Relaxed structures: MgPtSb

In MgPtSb, every Pt atom was replaced by Pd, Ag or Au. Each began in the structure of MgPtSb, and the atoms and the lattice relaxed within its symmetry.

MgPtSb (F-43m), relaxed in r2SCAN+SOC (our DFT code):
{"group": "F-43m", "cell": {"a": 6.284}, "sites": [["Mg", "4a", 0, 0, 0], ["Pt", "4c", 0.25, 0.25, 0.25], ["Sb", "4b", 0, 0, 0.5]]}

MgPdSb (F-43m), relaxed in r2SCAN-L (VASP):
{"group": "F-43m", "cell": {"a": 6.312}, "sites": [["Mg", "4a", 0, 0, 0], ["Pd", "4c", 0.25, 0.25, 0.25], ["Sb", "4b", 0, 0, 0.5]]}

MgAgSb (F-43m), relaxed in r2SCAN+SOC (our DFT code):
{"group": "F-43m", "cell": {"a": 6.51}, "sites": [["Ag", "4c", 0.25, 0.25, 0.25], ["Mg", "4a", 0, 0, 0], ["Sb", "4b", 0, 0, 0.5]]}

MgAuSb (F-43m), relaxed in r2SCAN-L (VASP):
{"group": "F-43m", "cell": {"a": 6.503}, "sites": [["Au", "4c", 0.25, 0.25, 0.25], ["Mg", "4a", 0, 0, 0], ["Sb", "4b", 0, 0, 0.5]]}

MgAuSb (F-43m), relaxed in r2SCAN+SOC (our DFT code):
{"group": "F-43m", "cell": {"a": 6.464}, "sites": [["Au", "4c", 0.25, 0.25, 0.25], ["Mg", "4a", 0, 0, 0], ["Sb", "4b", 0, 0, 0.5]]}

MgAuSb (F-43m), held on the lattice of MgPtSb, relaxed in r2SCAN (our DFT code):
{"group": "F-43m", "cell": {"a": 6.293}, "sites": [["Au", "4c", 0.25, 0.25, 0.25], ["Mg", "4a", 0, 0, 0], ["Sb", "4b", 0, 0, 0.5]]}

MgAuSb (F-43m), held on the lattice of MgPtSb, relaxed in PBEsol (our DFT code):
{"group": "F-43m", "cell": {"a": 6.277}, "sites": [["Au", "4c", 0.25, 0.25, 0.25], ["Mg", "4a", 0, 0, 0], ["Sb", "4b", 0, 0, 0.5]]}

MgAuSb (F-43m), held on the lattice of MgPtSb, relaxed in r2SCAN-L (VASP):
{"group": "F-43m", "cell": {"a": 6.313}, "sites": [["Au", "4c", 0.25, 0.25, 0.25], ["Mg", "4a", 0, 0, 0], ["Sb", "4b", 0, 0, 0.5]]}

MgAuSb (F-43m), held on the lattice of MgPtSb, relaxed in r2SCAN+SOC (our DFT code):
{"group": "F-43m", "cell": {"a": 6.284}, "sites": [["Au", "4c", 0.25, 0.25, 0.25], ["Mg", "4a", 0, 0, 0], ["Sb", "4b", 0, 0, 0.5]]}
